Relaxed structures: InGaSSe

Biaxial strain was applied to InGaSSe in the (0001) plane. Positive strain is tensile. Indices refer to the conventional cell of the ordered crystal (R3m). The atoms and the rest of the lattice relaxed, so that the only stress is the imposed one.

InGaSSe (R3m), relaxed in r2SCAN+D3(BJ) (VASP):
{"group": "R3m", "cell": {"a": 3.788, "c": 24.35}, "sites": [["Ga", "3a", 0, 0, 0.114], ["In", "3a", 0, 0, 0.0067], ["S", "3a", 0, 0, 0.8208], ["Se", "3a", 0, 0, 0.6162]]}

InGaSSe (R3m), relaxed in rev-vdW-DF2 (Quantum ESPRESSO):
{"group": "R3m", "cell": {"a": 3.82, "c": 24.23}, "sites": [["Ga", "3a", 0, 0, 0.8855], ["In", "3a", 0, 0, 0.994], ["S", "3a", 0, 0, 0.1774], ["Se", "3a", 0, 0, 0.3854]]}

InGaSSe (R3m), relaxed in vdW-DF3-opt1 (Quantum ESPRESSO):
{"group": "R3m", "cell": {"a": 3.793, "c": 23.975}, "sites": [["Ga", "3a", 0, 0, 0.1148], ["In", "3a", 0, 0, 0.0059], ["S", "3a", 0, 0, 0.8232], ["Se", "3a", 0, 0, 0.6138]]}

InGaSSe (R3m), relaxed in r2SCAN+D4 (VASP):
{"group": "R3m", "cell": {"a": 3.793, "c": 24.381}, "sites": [["Ga", "3a", 0, 0, 0.114], ["In", "3a", 0, 0, 0.0067], ["S", "3a", 0, 0, 0.8207], ["Se", "3a", 0, 0, 0.6163]]}

InGaSSe (R3m), relaxed in vdW-DF-cx (SIESTA):
{"group": "R3m", "cell": {"a": 3.831, "c": 24.329}, "sites": [["Ga", "3a", 0, 0, 0.1144], ["In", "3a", 0, 0, 0.0061], ["S", "3a", 0, 0, 0.8229], ["Se", "3a", 0, 0, 0.6143]]}

InGaSSe (R3m), -1% biaxial strain in the (0001) plane, relaxed in r2SCAN+D3(BJ) (VASP):
{"group": "R3m", "cell": {"a": 3.75, "c": 24.482}, "sites": [["Ga", "3a", 0, 0, 0.8863], ["In", "3a", 0, 0, 0.9929], ["S", "3a", 0, 0, 0.179], ["Se", "3a", 0, 0, 0.3841]]}

InGaSSe (R3m), -1% biaxial strain in the (0001) plane, relaxed in rev-vdW-DF2 (Quantum ESPRESSO):
{"group": "R3m", "cell": {"a": 3.782, "c": 24.396}, "sites": [["Ga", "3a", 0, 0, 0.1141], ["In", "3a", 0, 0, 0.0065], ["S", "3a", 0, 0, 0.8226], ["Se", "3a", 0, 0, 0.6145]]}

InGaSSe (R3m), -1% biaxial strain in the (0001) plane, relaxed in vdW-DF3-opt1 (Quantum ESPRESSO):
{"group": "R3m", "cell": {"a": 3.755, "c": 24.149}, "sites": [["Ga", "3a", 0, 0, 0.1144], ["In", "3a", 0, 0, 0.0063], ["S", "3a", 0, 0, 0.8232], ["Se", "3a", 0, 0, 0.6138]]}

InGaSSe (R3m), -1% biaxial strain in the (0001) plane, relaxed in r2SCAN+D4 (VASP):
{"group": "R3m", "cell": {"a": 3.755, "c": 24.571}, "sites": [["Ga", "3a", 0, 0, 0.1136], ["In", "3a", 0, 0, 0.0072], ["S", "3a", 0, 0, 0.8206], ["Se", "3a", 0, 0, 0.6163]]}

InGaSSe (R3m), -1% biaxial strain in the (0001) plane, relaxed in vdW-DF-cx (SIESTA):
{"group": "R3m", "cell": {"a": 3.793, "c": 24.533}, "sites": [["Ga", "3a", 0, 0, 0.1139], ["In", "3a", 0, 0, 0.0066], ["S", "3a", 0, 0, 0.8228], ["Se", "3a", 0, 0, 0.6144]]}

InGaSSe (R3m), -2% biaxial strain in the (0001) plane, relaxed in r2SCAN+D3(BJ) (VASP):
{"group": "R3m", "cell": {"a": 3.712, "c": 24.634}, "sites": [["Ga", "3a", 0, 0, 0.1134], ["In", "3a", 0, 0, 0.0074], ["S", "3a", 0, 0, 0.8211], ["Se", "3a", 0, 0, 0.6158]]}

InGaSSe (R3m), -2% biaxial strain in the (0001) plane, relaxed in rev-vdW-DF2 (Quantum ESPRESSO):
{"group": "R3m", "cell": {"a": 3.744, "c": 24.552}, "sites": [["Ga", "3a", 0, 0, 0.1138], ["In", "3a", 0, 0, 0.0069], ["S", "3a", 0, 0, 0.8227], ["Se", "3a", 0, 0, 0.6144]]}

InGaSSe (R3m), -2% biaxial strain in the (0001) plane, relaxed in vdW-DF3-opt1 (Quantum ESPRESSO):
{"group": "R3m", "cell": {"a": 3.717, "c": 24.316}, "sites": [["Ga", "3a", 0, 0, 0.114], ["In", "3a", 0, 0, 0.0068], ["S", "3a", 0, 0, 0.8232], ["Se", "3a", 0, 0, 0.6137]]}

InGaSSe (R3m), -2% biaxial strain in the (0001) plane, relaxed in r2SCAN+D4 (VASP):
{"group": "R3m", "cell": {"a": 3.717, "c": 24.771}, "sites": [["Ga", "3a", 0, 0, 0.1131], ["In", "3a", 0, 0, 0.0076], ["S", "3a", 0, 0, 0.8206], ["Se", "3a", 0, 0, 0.6164]]}

InGaSSe (R3m), -2% biaxial strain in the (0001) plane, relaxed in vdW-DF-cx (SIESTA):
{"group": "R3m", "cell": {"a": 3.754, "c": 24.698}, "sites": [["Ga", "3a", 0, 0, 0.8865], ["In", "3a", 0, 0, 0.993], ["S", "3a", 0, 0, 0.1771], ["Se", "3a", 0, 0, 0.3857]]}

InGaSSe (R3m), -3% biaxial strain in the (0001) plane, relaxed in r2SCAN+D3(BJ) (VASP):
{"group": "R3m", "cell": {"a": 3.674, "c": 24.79}, "sites": [["Ga", "3a", 0, 0, 0.113], ["In", "3a", 0, 0, 0.0078], ["S", "3a", 0, 0, 0.8212], ["Se", "3a", 0, 0, 0.6157]]}

InGaSSe (R3m), -3% biaxial strain in the (0001) plane, relaxed in rev-vdW-DF2 (Quantum ESPRESSO):
{"group": "R3m", "cell": {"a": 3.706, "c": 24.703}, "sites": [["Ga", "3a", 0, 0, 0.8866], ["In", "3a", 0, 0, 0.9927], ["S", "3a", 0, 0, 0.1773], ["Se", "3a", 0, 0, 0.3857]]}

InGaSSe (R3m), -3% biaxial strain in the (0001) plane, relaxed in vdW-DF3-opt1 (Quantum ESPRESSO):
{"group": "R3m", "cell": {"a": 3.679, "c": 24.472}, "sites": [["Ga", "3a", 0, 0, 0.1136], ["In", "3a", 0, 0, 0.0072], ["S", "3a", 0, 0, 0.8233], ["Se", "3a", 0, 0, 0.6136]]}

InGaSSe (R3m), -3% biaxial strain in the (0001) plane, relaxed in r2SCAN+D4 (VASP):
{"group": "R3m", "cell": {"a": 3.679, "c": 24.93}, "sites": [["Ga", "3a", 0, 0, 0.8873], ["In", "3a", 0, 0, 0.992], ["S", "3a", 0, 0, 0.1794], ["Se", "3a", 0, 0, 0.3837]]}

InGaSSe (R3m), -3% biaxial strain in the (0001) plane, relaxed in vdW-DF-cx (SIESTA):
{"group": "R3m", "cell": {"a": 3.716, "c": 24.839}, "sites": [["Ga", "3a", 0, 0, 0.1132], ["In", "3a", 0, 0, 0.0074], ["S", "3a", 0, 0, 0.823], ["Se", "3a", 0, 0, 0.6141]]}

InGaSSe (R3m), -3% biaxial strain in the (0001) plane, other dimensions held, relaxed in r2SCAN+D3(BJ) (VASP):
{"group": "R3m", "cell": {"a": 3.674, "c": 24.351}, "sites": [["Ga", "3a", 0, 0, 0.1139], ["In", "3a", 0, 0, 0.0071], ["S", "3a", 0, 0, 0.8225], ["Se", "3a", 0, 0, 0.6141]]}

InGaSSe (R3m), -3% biaxial strain in the (0001) plane, other dimensions held, relaxed in rev-vdW-DF2 (Quantum ESPRESSO):
{"group": "R3m", "cell": {"a": 3.706, "c": 24.229}, "sites": [["Ga", "3a", 0, 0, 0.8856], ["In", "3a", 0, 0, 0.9935], ["S", "3a", 0, 0, 0.1758], ["Se", "3a", 0, 0, 0.3874]]}

InGaSSe (R3m), -3% biaxial strain in the (0001) plane, other dimensions held, relaxed in vdW-DF3-opt1 (Quantum ESPRESSO):
{"group": "R3m", "cell": {"a": 3.679, "c": 23.983}, "sites": [["Ga", "3a", 0, 0, 0.1147], ["In", "3a", 0, 0, 0.0064], ["S", "3a", 0, 0, 0.8249], ["Se", "3a", 0, 0, 0.6118]]}

InGaSSe (R3m), -3% biaxial strain in the (0001) plane, other dimensions held, relaxed in r2SCAN+D4 (VASP):
{"group": "R3m", "cell": {"a": 3.679, "c": 24.382}, "sites": [["Ga", "3a", 0, 0, 0.8861], ["In", "3a", 0, 0, 0.9928], ["S", "3a", 0, 0, 0.1776], ["Se", "3a", 0, 0, 0.3857]]}

InGaSSe (R3m), -3% biaxial strain in the (0001) plane, other dimensions held, relaxed in vdW-DF-cx (SIESTA):
{"group": "R3m", "cell": {"a": 3.716, "c": 24.32}, "sites": [["Ga", "3a", 0, 0, 0.1143], ["In", "3a", 0, 0, 0.0065], ["S", "3a", 0, 0, 0.8246], ["Se", "3a", 0, 0, 0.6122]]}
